Relaxed structures: HgS

The outermost plane of S on both faces of a (110) film of HgS was replaced by Se or Te. The film has 10 atoms in its cell. They relaxed, at the in-plane lattice that an earlier step gave it.

A (110) film of HgS, about 10 Å thick, relaxed in PBEsol (VASP):
10
Lattice="5.889 0 0 0 4.1642 0 0 0 21.3597" pbc="T T F"
S 4.392 0 6.354
Hg 3.247 2.082 7.022
Hg 5.762 0 8.47
S 1.355 2.082 8.639
S 4.382 0 10.68
Hg 2.911 2.082 10.68
S 1.355 2.082 12.72
Hg 5.762 0 12.889
Hg 3.247 2.082 14.338
S 4.392 0 15.005

A (110) film of HgS, about 10 Å thick, with Se for the outermost S, relaxed in PBEsol (VASP):
10
Lattice="5.889 0 0 0 4.1642 0 0 0 21.6507" pbc="T T F"
Se 4.458 0 6.321
Hg 3.17 2.082 7.148
Hg 5.746 0 8.596
S 1.355 2.082 8.811
S 4.408 0 10.825
Hg 2.939 2.082 10.825
S 1.355 2.082 12.84
Hg 5.746 0 13.054
Hg 3.17 2.082 14.503
Se 4.458 0 15.33

A (110) film of HgS, about 10 Å thick, with Te for the outermost S, relaxed in PBEsol (VASP):
10
Lattice="5.889 0 0 0 4.1642 0 0 0 21.6507" pbc="T T F"
Te 4.525 0 6.095
Hg 3.069 2.082 7.111
Hg 5.735 0 8.567
S 1.357 2.082 8.849
S 4.447 0 10.825
Hg 2.987 2.082 10.825
S 1.357 2.082 12.802
Hg 5.735 0 13.084
Hg 3.069 2.082 14.54
Te 4.525 0 15.556
